Relaxed structures: Sr2SiO4

In Sr2SiO4, one Sr atom in 8 (17-fold site) was replaced by Ru or Rh. All runs used one cell of 28 atoms, in which the atoms and the lattice relaxed.

Ru substituting for Sr (17-fold site) in Sr2SiO4 (P21/c), 1 in 8, spin-polarized, relaxed in HSE06:
28
Lattice="5.6441 -0.013 -0.0069 -0.0165 7.1281 0.0311 0.5186 0.0412 9.6758" pbc="T T T"
O 1.345 3.57 0.644
O 3.813 5.812 0.616
Sr 1.344 5.991 0.721
Si 1.524 1.975 0.796
O 0.149 1.277 1.353
O 2.78 1.644 1.782
Sr 4.466 3.553 1.954
O 0.42 5.265 2.925
Sr 4.275 7.125 2.998
O 2.948 4.81 3.818
O 4.862 2.199 4.117
Sr 1.714 2.432 4.141
Si 1.504 5.564 4.093
O 1.744 0.017 4.229
O 0.926 4.883 5.496
O 4.293 0.041 5.551
Si 4.581 1.649 5.632
Ru 4.461 4.998 5.664
O 3.217 2.351 6.185
O 5.873 1.873 6.593
Sr 1.918 0.037 6.758
Sr 1.68 3.577 7.734
O 3.47 5.412 7.766
O 6.049 5.871 8.346
Si 4.677 5.127 8.847
Sr 4.816 1.162 8.944
O 2.301 1.295 9.008
O 4.912 3.549 9.056

Ru substituting for Sr (17-fold site) in Sr2SiO4 (P21/c), 1 in 8, spin-polarized, relaxed in PBEsol:
28
Lattice="5.5992 -0.0099 -0.0076 -0.0124 7.0945 0.0388 0.5132 0.052 9.6106" pbc="T T T"
O 3.801 5.782 0.643
O 1.345 3.573 0.653
Sr 1.344 5.979 0.721
Si 1.515 1.965 0.788
O 0.134 1.263 1.353
O 2.779 1.613 1.77
Sr 4.43 3.531 1.935
O 0.426 5.213 2.896
Sr 4.256 7.078 3
O 2.956 4.782 3.824
O 4.812 2.196 4.062
Sr 1.694 2.439 4.101
Si 1.495 5.542 4.078
O 1.726 0.04 4.189
O 4.257 0.044 5.54
O 0.906 4.866 5.492
Si 4.537 1.673 5.595
Ru 4.415 4.996 5.628
O 3.154 2.355 6.142
O 5.84 1.893 6.551
Sr 1.9 0.054 6.706
Sr 1.664 3.583 7.684
O 3.428 5.422 7.72
O 6.024 5.865 8.292
Si 4.647 5.109 8.791
Sr 4.78 1.148 8.879
O 2.273 1.297 8.923
O 4.876 3.52 8.992

Ru substituting for Sr (17-fold site) in Sr2SiO4 (P21/c), 1 in 8, spin-polarized, relaxed in r2SCAN:
28
Lattice="5.6264 -0.0126 -0.014 -0.016 7.1181 0.0321 0.5048 0.0426 9.6639" pbc="T T T"
O 3.832 5.795 0.635
O 1.36 3.569 0.665
Sr 1.346 5.994 0.726
Si 1.516 1.966 0.788
O 0.143 1.276 1.361
O 2.782 1.597 1.747
Sr 4.437 3.535 1.939
O 0.416 5.222 2.931
Sr 4.266 7.093 2.995
O 2.947 4.8 3.814
O 4.814 2.194 4.091
Sr 1.695 2.441 4.115
Si 1.499 5.553 4.088
O 1.729 0.022 4.198
O 0.933 4.889 5.506
O 4.276 0.046 5.572
Si 4.555 1.663 5.617
Ru 4.444 4.983 5.663
O 3.195 2.37 6.174
O 5.86 1.901 6.554
Sr 1.894 0.046 6.741
Sr 1.667 3.587 7.727
O 3.43 5.44 7.789
O 6.02 5.867 8.323
Si 4.653 5.122 8.84
Sr 4.785 1.145 8.914
O 2.249 1.301 8.975
O 4.883 3.538 9.027

Rh substituting for Sr (17-fold site) in Sr2SiO4 (P21/c), 1 in 8, spin-polarized, relaxed in HSE06:
28
Lattice="5.6304 -0.0131 -0.0116 -0.0164 7.1792 0.0274 0.5093 0.0365 9.6491" pbc="T T T"
O 1.372 3.598 0.643
O 3.791 5.866 0.573
Sr 1.338 6.032 0.735
Si 1.52 1.999 0.8
O 0.134 1.317 1.352
O 2.761 1.659 1.802
Sr 4.431 3.588 1.952
Sr 4.283 0.029 2.934
O 0.394 5.303 2.925
O 2.935 4.838 3.822
O 4.827 2.226 4.108
Si 1.477 5.58 4.105
Sr 1.7 2.433 4.161
O 1.688 7.165 4.269
O 4.281 0.049 5.482
O 0.913 4.845 5.481
Si 4.562 1.655 5.615
Rh 4.417 5.137 5.591
O 3.184 2.282 6.203
O 5.852 1.86 6.579
Sr 1.919 0.033 6.748
Sr 1.689 3.6 7.686
O 3.514 5.417 7.665
O 0.435 5.923 8.337
Si 4.686 5.162 8.795
Sr 4.805 1.192 8.906
O 2.291 1.298 8.997
O 4.916 3.586 9.026

Rh substituting for Sr (17-fold site) in Sr2SiO4 (P21/c), 1 in 8, spin-polarized, relaxed in PBEsol:
28
Lattice="5.5875 -0.0152 -0.0064 -0.019 7.1372 0.0331 0.5142 0.044 9.5859" pbc="T T T"
O 3.771 5.826 0.598
O 1.36 3.598 0.665
Sr 1.33 6.018 0.749
Si 1.504 1.986 0.797
O 0.112 1.293 1.347
O 2.752 1.622 1.795
Sr 4.394 3.553 1.93
Sr 4.248 0.01 2.939
O 0.371 5.252 2.91
O 2.92 4.799 3.801
O 4.79 2.217 4.056
Sr 1.689 2.438 4.133
Si 1.454 5.551 4.092
O 1.67 7.146 4.238
O 4.243 0.05 5.489
O 0.903 4.805 5.479
Rh 4.376 5.103 5.532
Si 4.536 1.673 5.583
O 3.148 2.297 6.167
O 5.842 1.871 6.537
Sr 1.917 0.04 6.701
Sr 1.689 3.599 7.645
O 3.49 5.42 7.613
O 0.471 5.9 8.293
Si 4.668 5.131 8.741
Sr 4.78 1.163 8.841
O 2.275 1.3 8.915
O 4.886 3.542 8.961

Rh substituting for Sr (17-fold site) in Sr2SiO4 (P21/c), 1 in 8, spin-polarized, relaxed in r2SCAN:
28
Lattice="5.612 -0.0147 -0.0171 -0.0185 7.1675 0.0244 0.4981 0.0322 9.6374" pbc="T T T"
O 3.8 5.846 0.587
O 1.377 3.596 0.668
Sr 1.334 6.038 0.747
Si 1.507 1.99 0.793
O 0.124 1.309 1.355
O 2.757 1.612 1.768
Sr 4.4 3.565 1.935
Sr 4.262 0.003 2.935
O 0.375 5.264 2.935
O 2.925 4.823 3.8
O 4.783 2.218 4.081
Sr 1.686 2.442 4.141
Si 1.468 5.567 4.096
O 1.68 7.157 4.233
O 4.27 0.05 5.507
O 0.928 4.845 5.489
Si 4.544 1.665 5.6
Rh 4.392 5.109 5.589
O 3.173 2.298 6.197
O 5.849 1.883 6.538
Sr 1.898 0.033 6.729
Sr 1.68 3.603 7.682
O 3.48 5.435 7.676
O 0.429 5.911 8.324
Si 4.664 5.147 8.785
Sr 4.774 1.165 8.872
O 2.242 1.301 8.963
O 4.885 3.565 8.993
